Relaxed structures: TiPdCdZn

The amount of Al in TiPdCdZn was varied, by putting it in place of one Zn atom in cells of 32 and 16 atoms. In each cell the atoms and the lattice relaxed.

Al substituting for Zn in TiPdCdZn (Pmm2), 12.5% Al, relaxed in PBEsol (VASP):
{"group": "Imm2", "cell": {"a": 9.149, "b": 12.006, "c": 9.346}, "sites": [["Al", "2b", 0, 0.5, 0.3412], ["Cd", "4d", 0, 0.1233, 0.5951], ["Cd", "4d", 0, 0.1243, 0.0972], ["Cd", "4d", 0, 0.3724, 0.0875], ["Cd", "4d", 0, 0.3735, 0.5965], ["Pd", "4c", 0.2442, 0.5, 0.1657], ["Pd", "4c", 0.2487, 0.5, 0.6627], ["Pd", "8e", 0.25, 0.2488, 0.6624], ["Ti", "8e", 0.2489, 0.126, 0.9004], ["Ti", "8e", 0.2489, 0.1251, 0.3971], ["Zn", "2a", 0, 0, 0.3453], ["Zn", "2a", 0, 0, 0.8461], ["Zn", "2b", 0, 0.5, 0.8433], ["Zn", "4d", 0, 0.248, 0.8433], ["Zn", "4d", 0, 0.2517, 0.3444]]}

Al substituting for Zn in TiPdCdZn (Pmm2), 25% Al, relaxed in PBEsol (VASP):
{"group": "Fmm2", "cell": {"a": 9.12, "b": 12.054, "c": 9.377}, "sites": [["Al", "4a", 0, 0, 0.966], ["Cd", "8c", 0, 0.124, 0.2229], ["Cd", "8c", 0, 0.1275, 0.7139], ["Pd", "8b", 0.25, 0.25, 0.2871], ["Pd", "8d", 0.2455, 0, 0.7918], ["Ti", "16e", 0.2493, 0.1262, 0.5241], ["Zn", "4a", 0, 0, 0.4702], ["Zn", "8c", 0, 0.247, 0.968]]}
